Computed properties of MoCo2B2 (I4/mmm)

MoCo2B2 was modelled from NbCo2B2 (I4/mmm) by replacing Nb by Mo.

How was it computed?
r2SCAN: meta-GGA DFT (our DFT code), gave the structure
PBEsol: plane-wave DFT (our DFT code), relaxed for itself

Computing times, on virtual CPUs of a shared Intel Xeon server
Method | k-points | One run
r2SCAN (our DFT code) | 11×11×11 | 51 s on 1 CPU
PBEsol (our DFT code) | 11×11×11 | 37 s on 1 CPU
r2SCAN+rVV10 (our DFT code) | 11×11×11 | 23 s on 1 CPU
HSE06 (our DFT code) | 9×9×9 | 48 s on 4 CPUs
RPA@r2SCAN (VASP) | n/a | not given
One run is the wall time to compute the 5-atom cell from scratch, at fixed geometry with those k-points, plus any analysis of its bands, orbitals and charges, which differs between methods. The RPA's time for a cell covers about twenty starts of its program, on the primitive cell and several k-meshes, which count as one run.

The properties listed below are for a state with no moment on Co. The plasma energy is the unscreened one, from the bands' slopes on the Fermi surface, which was sampled on a fine grid of its own, and not on the k-mesh. It is not the plasmon's energy, which is shifted by transitions between bands. Among metals that have been measured, Drude fits to optical data mostly come within 10% of such values for simple and noble metals. They are up to about 40% lower for transition metals and their compounds, and lower still for strongly correlated ones. The mean over directions is a root mean square, and can be far from the value in any one direction: here the values in the basal plane and along c differ by a factor of up to 1.6. The resistivity is only the part that phonons cause in a perfect, ordered crystal, by the Boltzmann equation with harmonic phonons and no thermal expansion. In tests, half of 74 compounds measured 1.1 to 2 times r2SCAN's value, or 1.2 to 2.1 times PBEsol's, in part from their defects. A quarter measured more, carbides often several times as much, and a few about a third less than was computed. The mean over directions is the inverse of the mean conductivity, and is near a polycrystal's value.

Where are the atoms?
data_MoCo2B2
_symmetry_space_group_name_H-M 'I4/mmm'
_symmetry_Int_Tables_number 139
_cell_length_a 3.298
_cell_length_b 3.298
_cell_length_c 8.451
_cell_angle_alpha 90
_cell_angle_beta 90
_cell_angle_gamma 90
loop_
_atom_site_label
_atom_site_fract_x
_atom_site_fract_y
_atom_site_fract_z
B1 0 0 0.3911
Co1 0 0.5 0.25
Mo1 0 0 0

What does the calculation predict?
Property | Method and value
Formation energy (eV/atom) | r2SCAN gives −0.241, PBEsol gives −0.384
Volume per atom (Å³) | r2SCAN gives 9.19, PBEsol gives 9.11
Resistivity from phonons at 300 K (mean over directions), in μΩ cm | r2SCAN gives 19.7, PBEsol gives 17.9
Drude plasma energy (mean over directions), in eV | r2SCAN gives 5.20, PBEsol gives 5.19

It has no band gap in r2SCAN, and the states at the Fermi level are mainly Co d and Mo d. It has none in HSE06 either.

What is known of its stability?
At 0 K, r2SCAN finds no imaginary vibration in a supercell of 320 atoms. The RPA's numerical error is about 5 meV per atom in a crystal with a clear gap and 15 in one without, or at times three times that, so it doesn't resolve smaller differences. Its formation energies count from magnetic elements whose own energies can be 0.1 to 0.2 eV per atom off. In RPA@r2SCAN (VASP), at the r2SCAN geometry, this crystal's formation energy from the elements is −0.219 eV/atom.